Relaxed structures: Ag2CuSbS4

In Ag2CuSbS4, one S atom in 16 was replaced by As, Se or I. All runs used one cell of 32 atoms, in which the atoms and the lattice relaxed.

As substituting for S in Ag2CuSbS4 (I-42m), 1 in 16, relaxed in r2SCAN:
32
Lattice="-5.4786 5.4786 -0.0056 -5.4176 -5.4176 0 -0.0246 5.4422 12.1042" pbc="T T T"
Sb -2.704 2.704 0.029
Cu -5.477 5.477 0.023
S -4.115 -1.303 1.337
S -6.77 1.352 1.334
S -4.135 4.135 1.341
S -1.308 1.308 1.412
Ag -8.202 0.063 3.006
Ag -5.481 2.785 3.006
Ag -5.358 -2.711 3.057
Ag -2.706 -0.06 3.057
S -6.833 -1.348 4.628
S -4.07 1.415 4.628
S -9.475 1.428 4.696
S -6.845 4.058 4.696
Cu -2.785 2.785 5.934
Sb -5.444 0.026 6.045
Cu -8.163 2.745 6.065
Sb -5.558 5.557 6.101
S -4.084 4.084 7.331
S -6.832 1.414 7.422
S -9.47 4.053 7.407
As -7.062 7.062 7.551
Ag -5.405 2.793 9.061
Ag -8.215 5.422 9.1
Ag -2.793 5.405 9.061
Ag -5.422 8.215 9.1
S -4.154 1.336 10.747
S -6.782 4.14 10.735
S -1.336 4.154 10.747
S -4.14 6.782 10.735
Cu -5.466 5.466 12.088
Sb -8.205 8.205 12.092

As substituting for S in Ag2CuSbS4 (I-42m), 1 in 16, relaxed in PBEsol:
32
Lattice="-5.4618 5.4618 -0.0045 -5.393 -5.393 0 -0.0295 5.4225 11.8156" pbc="T T T"
Sb -2.69 2.69 0.031
Cu -5.459 5.459 0.028
S -4.122 -1.271 1.344
S -6.712 1.319 1.338
S -4.146 4.146 1.339
S -1.272 1.272 1.417
Ag -8.152 0.055 2.931
Ag -5.448 2.759 2.931
Ag -5.352 -2.688 2.989
Ag -2.705 -0.041 2.989
S -6.833 -1.368 4.484
S -9.418 1.444 4.54
S -4.025 1.44 4.484
S -6.837 4.025 4.54
Cu -2.792 2.792 5.794
Sb -5.422 0.029 5.914
Cu -8.126 2.733 5.9
Sb -5.54 5.54 5.951
S -4.056 4.056 7.197
S -6.843 1.45 7.273
S -9.394 4.001 7.259
As -7.055 7.055 7.411
Ag -5.409 2.773 8.846
Ag -2.773 5.409 8.846
Ag -8.225 5.402 8.902
Ag -5.402 8.225 8.902
S -6.737 4.16 10.441
S -4.16 6.737 10.441
S -4.176 1.316 10.451
S -1.316 4.176 10.451
Cu -5.444 5.444 11.801
Sb -8.179 8.179 11.809

Se substituting for S in Ag2CuSbS4 (I-42m), 1 in 16, relaxed in r2SCAN:
32
Lattice="-5.482 5.482 0.0016 -5.4565 -5.4565 0 -0.0144 5.4709 12.0725" pbc="T T T"
Cu -0.009 0.009 0.023
Sb -2.726 2.726 0.026
S -6.798 1.341 1.338
S -4.15 4.15 1.348
S -4.138 -1.318 1.351
S -1.327 1.327 1.391
Ag -5.432 -2.723 3.03
Ag -8.198 0.018 2.997
Ag -2.733 -0.025 3.03
Ag -5.474 2.741 2.997
S -6.871 -1.387 4.647
S -4.07 1.414 4.647
S -9.516 1.412 4.663
S -6.868 4.06 4.663
Sb -5.472 0.016 6.019
Cu -8.184 2.728 6.011
Cu -2.792 2.792 5.965
Sb -5.482 5.482 6.028
S -9.525 4.069 7.336
S -6.874 1.417 7.39
S -4.073 4.073 7.371
Se -6.934 6.934 7.5
Ag -5.474 2.766 9.04
Ag -2.766 5.474 9.04
Ag -8.343 5.371 9.142
Ag -5.371 8.343 9.142
S -4.182 1.356 10.727
S -6.803 4.142 10.728
S -1.356 4.182 10.727
S -4.142 6.803 10.728
Sb -2.744 2.744 12.07
Cu -5.481 5.481 12.068

Se substituting for S in Ag2CuSbS4 (I-42m), 1 in 16, relaxed in PBEsol:
32
Lattice="-5.4661 5.4661 0.0018 -5.4359 -5.4359 0 -0.017 5.4529 11.7677" pbc="T T T"
Cu -0.009 0.009 0.025
Sb -8.183 2.747 0.002
Sb -2.72 2.72 0.027
S -6.743 1.307 1.34
S -4.149 -1.287 1.353
S -1.296 1.296 1.393
S -4.168 4.168 1.353
Ag -8.168 0.022 2.921
Ag -5.458 2.732 2.921
Ag -5.419 -2.712 2.952
Ag -2.724 -0.017 2.952
S -6.871 -1.404 4.492
S -9.457 1.441 4.505
S -4.032 1.435 4.492
S -6.877 4.021 4.505
Cu -2.789 2.789 5.81
Sb -5.454 0.018 5.875
Cu -8.164 2.728 5.864
Sb -5.464 5.464 5.866
S -6.884 1.448 7.24
S -9.467 4.031 7.2
S -4.04 4.04 7.221
Se -6.94 6.94 7.336
Ag -5.457 2.753 8.81
Ag -2.753 5.457 8.81
Ag -8.302 5.371 8.92
Ag -5.371 8.302 8.92
S -4.199 1.327 10.42
S -6.752 4.154 10.418
S -1.327 4.199 10.42
S -4.154 6.752 10.418
Cu -5.462 5.462 11.762

I substituting for S in Ag2CuSbS4 (I-42m), 1 in 16, relaxed in r2SCAN:
32
Lattice="-5.4912 5.4912 0.0817 -5.4404 -5.4404 0 -0.1107 5.5511 12.2901" pbc="T T T"
Sb -2.702 2.702 0.085
Cu -0.056 0.056 0.164
S -4.148 -1.293 1.338
S -6.768 1.327 1.329
S -4.129 4.129 1.422
S -1.36 1.36 1.555
Ag -8.076 -0.043 3.037
Ag -5.398 2.636 3.037
Ag -5.307 -2.679 3.125
Ag -2.762 -0.133 3.125
S -9.361 1.38 4.661
S -6.821 3.92 4.661
S -6.837 -1.408 4.767
S -4.032 1.396 4.767
Sb -5.717 5.717 5.937
Cu -3.011 3.011 5.993
Cu -8.106 2.666 6.12
Sb -5.441 0.001 6.172
S -4.316 4.316 7.355
S -9.454 4.014 7.49
S -6.828 1.387 7.565
I -1.922 1.922 8.161
Ag -5.462 2.943 9.146
Ag -2.943 5.462 9.146
Ag -8.693 5.268 9.59
Ag -5.268 8.693 9.59
S -6.87 4.179 10.945
S -4.179 6.87 10.945
S -4.387 1.484 11.018
S -1.484 4.387 11.018
Cu -5.573 5.573 12.239
Sb -2.844 2.844 12.284

I substituting for S in Ag2CuSbS4 (I-42m), 1 in 16, relaxed in PBEsol:
32
Lattice="-5.4647 5.4647 0.0789 -5.4229 -5.4229 0 -0.105 5.5278 11.9742" pbc="T T T"
Sb -2.709 2.709 0.074
Cu -0.073 0.073 0.172
S -4.134 -1.289 1.338
S -6.691 1.268 1.325
S -4.16 4.16 1.434
S -1.346 1.346 1.555
Ag -5.307 -2.685 3.041
Ag -2.737 -0.116 3.041
Ag -8.055 -0.03 2.954
Ag -5.393 2.632 2.954
S -9.312 1.394 4.534
S -6.817 3.89 4.534
S -6.832 -1.426 4.592
S -3.997 1.409 4.592
Cu -2.988 2.988 5.815
Sb -5.698 5.698 5.811
Sb -5.43 0.007 6.013
Cu -8.093 2.671 5.986
S -4.262 4.262 7.196
S -9.401 3.978 7.345
S -6.848 1.425 7.409
I -1.909 1.909 7.959
Ag -5.44 2.89 8.894
Ag -2.89 5.44 8.894
Ag -8.634 5.239 9.37
Ag -5.239 8.634 9.37
S -6.793 4.163 10.618
S -4.163 6.793 10.618
S -4.401 1.44 10.692
S -1.44 4.401 10.692
Cu -5.523 5.523 11.918
Sb -2.811 2.811 11.954
